HfTa2NbC4 (Cm)

The starting structure is that of HfNbC2 (R-3m), with half of the Nb replaced by Ta and half of the Hf replaced by Ta in one ordered arrangement.

Method
VASP relaxed the cell in r2SCAN, with PBE PAW potentials (C, Nb_sv, Hf_pv, Ta_pv), a 520 eV cutoff, Gaussian smearing of 0.1 eV. A copy was also relaxed with PBEsol (VASP) and the machine-learned potential PET-MAD-S 1.6.

Computing times, on virtual CPUs of a shared Intel Xeon server
Method | k-points | One run
r2SCAN (VASP) | 12×12×7 | not given
r2SCAN (GPAW) | 12×12×7 | 7.1 min on 8 CPUs
PBEsol (VASP) | 12×12×7 | not given
r2SCAN+rVV10 (VASP) | 12×12×7 | not given
PET-MAD-S 1.6 | n/a | under 1 s on 1 CPU
One run is the wall time to compute the 8-atom cell from scratch, at fixed geometry with those k-points, plus any analysis of its bands, orbitals and charges, which differs between methods.

The formation energy's elemental references include diamond-cubic C. The density of states is a broadened average over interpolated bands, and can be 20% or more from the value at the Fermi level itself. The k-mesh alone can make changes of about 3% in the density of states, so its trend here is hardly resolved.

Structure
The crystal is monoclinic (Cm). Its primitive cell in fractional coordinates:
a, b, c = 5.524, 5.524, 5.519 Å; α, β, γ = 99.62°, 99.62°, 33.52°
C 0.3754 0.3754 0.1182
C 0.1265 0.1265 0.3726
C 0.8725 0.8725 0.6312
C 0.6257 0.6257 0.878
Nb 0.7509 0.7509 0.2487
Hf 0.4993 0.4993 0.4996
Ta 0.0007 0.0007 0.0015
Ta 0.2489 0.2489 0.7502

Properties
Formation energy (eV/atom): r2SCAN gives −0.857, PBEsol gives −0.778, PET-MAD-S 1.6 gives −0.841
Volume per atom (Å³): r2SCAN gives 11.45, PBEsol gives 11.24, PET-MAD-S 1.6 gives 11.42
Bulk modulus (GPa): PET-MAD-S 1.6 gives 251
Density of states at E_F (states/eV per atom): r2SCAN gives 0.29, PBEsol gives 0.30

It has no band gap in r2SCAN, and the states at the Fermi level are mainly Ta d and Nb d.

Stability
At 0 K, PET-MAD-S 1.6 finds no imaginary vibration in a supercell of 64 atoms.